Relaxed structures: TaHf7N4

Biaxial strain was applied to TaHf7N4 in the (0001) plane. Positive strain is tensile. The atoms and the rest of the lattice relaxed, so that the only stress is the imposed one.

TaHf7N4 (P3m1), -1.6% biaxial strain in the (0001) plane, relaxed in r2SCAN:
{"group": "P3m1", "cell": {"a": 3.15, "c": 20.694}, "sites": [["Hf", "1b", "1/3", "2/3", 0.1902], ["Hf", "1b", "1/3", "2/3", 0.6851], ["Hf", "1b", "1/3", "2/3", 0.9374], ["Hf", "1c", "2/3", "1/3", 0.0636], ["Hf", "1c", "2/3", "1/3", 0.3155], ["Hf", "1c", "2/3", "1/3", 0.5582], ["Hf", "1c", "2/3", "1/3", 0.8106], ["N", "1a", 0, 0, 0.127], ["N", "1a", 0, 0, 0.3792], ["N", "1a", 0, 0, 0.6204], ["N", "1a", 0, 0, 0.8742], ["Ta", "1b", "1/3", "2/3", 0.4387]]}

TaHf7N4 (P3m1), -1.6% biaxial strain in the (0001) plane, relaxed in PBEsol:
{"group": "P3m1", "cell": {"a": 3.132, "c": 20.572}, "sites": [["Hf", "1b", "1/3", "2/3", 0.1898], ["Hf", "1b", "1/3", "2/3", 0.6845], ["Hf", "1b", "1/3", "2/3", 0.937], ["Hf", "1c", "2/3", "1/3", 0.064], ["Hf", "1c", "2/3", "1/3", 0.316], ["Hf", "1c", "2/3", "1/3", 0.5585], ["Hf", "1c", "2/3", "1/3", 0.811], ["N", "1a", 0, 0, 0.1269], ["N", "1a", 0, 0, 0.3793], ["N", "1a", 0, 0, 0.6207], ["N", "1a", 0, 0, 0.8742], ["Ta", "1b", "1/3", "2/3", 0.4382]]}

TaHf7N4 (P3m1), -1.6% biaxial strain in the (0001) plane, relaxed in HSE06:
{"group": "P3m1", "cell": {"a": 3.153, "c": 20.702}, "sites": [["Hf", "1b", "1/3", "2/3", 0.1901], ["Hf", "1b", "1/3", "2/3", 0.6848], ["Hf", "1b", "1/3", "2/3", 0.9371], ["Hf", "1c", "2/3", "1/3", 0.0641], ["Hf", "1c", "2/3", "1/3", 0.3159], ["Hf", "1c", "2/3", "1/3", 0.5582], ["Hf", "1c", "2/3", "1/3", 0.8107], ["N", "1a", 0, 0, 0.127], ["N", "1a", 0, 0, 0.3794], ["N", "1a", 0, 0, 0.6201], ["N", "1a", 0, 0, 0.8742], ["Ta", "1b", "1/3", "2/3", 0.4385]]}

TaHf7N4 (P3m1), -0.8% biaxial strain in the (0001) plane, relaxed in r2SCAN:
{"group": "P3m1", "cell": {"a": 3.175, "c": 20.603}, "sites": [["Hf", "1b", "1/3", "2/3", 0.19], ["Hf", "1b", "1/3", "2/3", 0.6849], ["Hf", "1b", "1/3", "2/3", 0.9372], ["Hf", "1c", "2/3", "1/3", 0.0638], ["Hf", "1c", "2/3", "1/3", 0.3158], ["Hf", "1c", "2/3", "1/3", 0.5583], ["Hf", "1c", "2/3", "1/3", 0.8108], ["N", "1a", 0, 0, 0.127], ["N", "1a", 0, 0, 0.3792], ["N", "1a", 0, 0, 0.6204], ["N", "1a", 0, 0, 0.8742], ["Ta", "1b", "1/3", "2/3", 0.4384]]}

TaHf7N4 (P3m1), -0.8% biaxial strain in the (0001) plane, relaxed in PBEsol:
{"group": "P3m1", "cell": {"a": 3.157, "c": 20.478}, "sites": [["Hf", "1b", "1/3", "2/3", 0.1896], ["Hf", "1b", "1/3", "2/3", 0.6844], ["Hf", "1b", "1/3", "2/3", 0.9368], ["Hf", "1c", "2/3", "1/3", 0.0643], ["Hf", "1c", "2/3", "1/3", 0.3162], ["Hf", "1c", "2/3", "1/3", 0.5586], ["Hf", "1c", "2/3", "1/3", 0.8112], ["N", "1a", 0, 0, 0.1269], ["N", "1a", 0, 0, 0.3792], ["N", "1a", 0, 0, 0.6207], ["N", "1a", 0, 0, 0.8742], ["Ta", "1b", "1/3", "2/3", 0.4379]]}

TaHf7N4 (P3m1), -0.8% biaxial strain in the (0001) plane, relaxed in HSE06:
{"group": "P3m1", "cell": {"a": 3.178, "c": 20.611}, "sites": [["Hf", "1b", "1/3", "2/3", 0.1899], ["Hf", "1b", "1/3", "2/3", 0.6846], ["Hf", "1b", "1/3", "2/3", 0.937], ["Hf", "1c", "2/3", "1/3", 0.0643], ["Hf", "1c", "2/3", "1/3", 0.3161], ["Hf", "1c", "2/3", "1/3", 0.5583], ["Hf", "1c", "2/3", "1/3", 0.8109], ["N", "1a", 0, 0, 0.1271], ["N", "1a", 0, 0, 0.3793], ["N", "1a", 0, 0, 0.6201], ["N", "1a", 0, 0, 0.8742], ["Ta", "1b", "1/3", "2/3", 0.4382]]}

TaHf7N4 (P3m1), +0.8% biaxial strain in the (0001) plane, relaxed in r2SCAN:
{"group": "P3m1", "cell": {"a": 3.227, "c": 20.422}, "sites": [["Hf", "1b", "1/3", "2/3", 0.1895], ["Hf", "1b", "1/3", "2/3", 0.6845], ["Hf", "1b", "1/3", "2/3", 0.9369], ["Hf", "1c", "2/3", "1/3", 0.0643], ["Hf", "1c", "2/3", "1/3", 0.3163], ["Hf", "1c", "2/3", "1/3", 0.5586], ["Hf", "1c", "2/3", "1/3", 0.8112], ["N", "1a", 0, 0, 0.1272], ["N", "1a", 0, 0, 0.3791], ["N", "1a", 0, 0, 0.6203], ["N", "1a", 0, 0, 0.8742], ["Ta", "1b", "1/3", "2/3", 0.438]]}

TaHf7N4 (P3m1), +0.8% biaxial strain in the (0001) plane, relaxed in PBEsol:
{"group": "P3m1", "cell": {"a": 3.208, "c": 20.284}, "sites": [["Hf", "1b", "1/3", "2/3", 0.189], ["Hf", "1b", "1/3", "2/3", 0.6841], ["Hf", "1b", "1/3", "2/3", 0.9364], ["Hf", "1c", "2/3", "1/3", 0.0647], ["Hf", "1c", "2/3", "1/3", 0.3168], ["Hf", "1c", "2/3", "1/3", 0.5589], ["Hf", "1c", "2/3", "1/3", 0.8117], ["N", "1a", 0, 0, 0.127], ["N", "1a", 0, 0, 0.3791], ["N", "1a", 0, 0, 0.6207], ["N", "1a", 0, 0, 0.8742], ["Ta", "1b", "1/3", "2/3", 0.4374]]}

TaHf7N4 (P3m1), +0.8% biaxial strain in the (0001) plane, relaxed in HSE06:
{"group": "P3m1", "cell": {"a": 3.229, "c": 20.432}, "sites": [["Hf", "1b", "1/3", "2/3", 0.1893], ["Hf", "1b", "1/3", "2/3", 0.6842], ["Hf", "1b", "1/3", "2/3", 0.9365], ["Hf", "1c", "2/3", "1/3", 0.0647], ["Hf", "1c", "2/3", "1/3", 0.3167], ["Hf", "1c", "2/3", "1/3", 0.5586], ["Hf", "1c", "2/3", "1/3", 0.8114], ["N", "1a", 0, 0, 0.1272], ["N", "1a", 0, 0, 0.3792], ["N", "1a", 0, 0, 0.6201], ["N", "1a", 0, 0, 0.8743], ["Ta", "1b", "1/3", "2/3", 0.4377]]}

TaHf7N4 (P3m1), +1.6% biaxial strain in the (0001) plane, relaxed in r2SCAN:
{"group": "P3m1", "cell": {"a": 3.252, "c": 20.333}, "sites": [["Hf", "1b", "1/3", "2/3", 0.1892], ["Hf", "1b", "1/3", "2/3", 0.6843], ["Hf", "1b", "1/3", "2/3", 0.9366], ["Hf", "1c", "2/3", "1/3", 0.0645], ["Hf", "1c", "2/3", "1/3", 0.3166], ["Hf", "1c", "2/3", "1/3", 0.5588], ["Hf", "1c", "2/3", "1/3", 0.8115], ["N", "1a", 0, 0, 0.1272], ["N", "1a", 0, 0, 0.379], ["N", "1a", 0, 0, 0.6204], ["N", "1a", 0, 0, 0.8742], ["Ta", "1b", "1/3", "2/3", 0.4377]]}

TaHf7N4 (P3m1), +1.6% biaxial strain in the (0001) plane, relaxed in PBEsol:
{"group": "P3m1", "cell": {"a": 3.234, "c": 20.188}, "sites": [["Hf", "1b", "1/3", "2/3", 0.1887], ["Hf", "1b", "1/3", "2/3", 0.6839], ["Hf", "1b", "1/3", "2/3", 0.9362], ["Hf", "1c", "2/3", "1/3", 0.065], ["Hf", "1c", "2/3", "1/3", 0.317], ["Hf", "1c", "2/3", "1/3", 0.559], ["Hf", "1c", "2/3", "1/3", 0.812], ["N", "1a", 0, 0, 0.1271], ["N", "1a", 0, 0, 0.379], ["N", "1a", 0, 0, 0.6207], ["N", "1a", 0, 0, 0.8742], ["Ta", "1b", "1/3", "2/3", 0.4371]]}

TaHf7N4 (P3m1), +1.6% biaxial strain in the (0001) plane, relaxed in HSE06:
{"group": "P3m1", "cell": {"a": 3.255, "c": 20.344}, "sites": [["Hf", "1b", "1/3", "2/3", 0.189], ["Hf", "1b", "1/3", "2/3", 0.684], ["Hf", "1b", "1/3", "2/3", 0.9363], ["Hf", "1c", "2/3", "1/3", 0.065], ["Hf", "1c", "2/3", "1/3", 0.3169], ["Hf", "1c", "2/3", "1/3", 0.5588], ["Hf", "1c", "2/3", "1/3", 0.8117], ["N", "1a", 0, 0, 0.1272], ["N", "1a", 0, 0, 0.3791], ["N", "1a", 0, 0, 0.6202], ["N", "1a", 0, 0, 0.8743], ["Ta", "1b", "1/3", "2/3", 0.4375]]}

TaHf7N4 (P3m1), +1.6% biaxial strain in the (0001) plane, other dimensions held, relaxed in r2SCAN:
{"group": "P3m1", "cell": {"a": 3.252, "c": 20.512}, "sites": [["Hf", "1b", "1/3", "2/3", 0.1892], ["Hf", "1b", "1/3", "2/3", 0.6842], ["Hf", "1b", "1/3", "2/3", 0.9366], ["Hf", "1c", "2/3", "1/3", 0.0646], ["Hf", "1c", "2/3", "1/3", 0.3167], ["Hf", "1c", "2/3", "1/3", 0.5587], ["Hf", "1c", "2/3", "1/3", 0.8115], ["N", "1a", 0, 0, 0.1273], ["N", "1a", 0, 0, 0.3791], ["N", "1a", 0, 0, 0.6202], ["N", "1a", 0, 0, 0.8741], ["Ta", "1b", "1/3", "2/3", 0.4377]]}

TaHf7N4 (P3m1), +1.6% biaxial strain in the (0001) plane, other dimensions held, relaxed in PBEsol:
{"group": "P3m1", "cell": {"a": 3.234, "c": 20.382}, "sites": [["Hf", "1b", "1/3", "2/3", 0.1887], ["Hf", "1b", "1/3", "2/3", 0.6836], ["Hf", "1b", "1/3", "2/3", 0.9361], ["Hf", "1c", "2/3", "1/3", 0.0652], ["Hf", "1c", "2/3", "1/3", 0.3173], ["Hf", "1c", "2/3", "1/3", 0.559], ["Hf", "1c", "2/3", "1/3", 0.8121], ["N", "1a", 0, 0, 0.1271], ["N", "1a", 0, 0, 0.3791], ["N", "1a", 0, 0, 0.6205], ["N", "1a", 0, 0, 0.8742], ["Ta", "1b", "1/3", "2/3", 0.4371]]}

TaHf7N4 (P3m1), +1.6% biaxial strain in the (0001) plane, other dimensions held, relaxed in HSE06:
{"group": "P3m1", "cell": {"a": 3.255, "c": 20.521}, "sites": [["Hf", "1b", "1/3", "2/3", 0.189], ["Hf", "1b", "1/3", "2/3", 0.6839], ["Hf", "1b", "1/3", "2/3", 0.9362], ["Hf", "1c", "2/3", "1/3", 0.0651], ["Hf", "1c", "2/3", "1/3", 0.3171], ["Hf", "1c", "2/3", "1/3", 0.5588], ["Hf", "1c", "2/3", "1/3", 0.8117], ["N", "1a", 0, 0, 0.1273], ["N", "1a", 0, 0, 0.3792], ["N", "1a", 0, 0, 0.62], ["N", "1a", 0, 0, 0.8742], ["Ta", "1b", "1/3", "2/3", 0.4375]]}
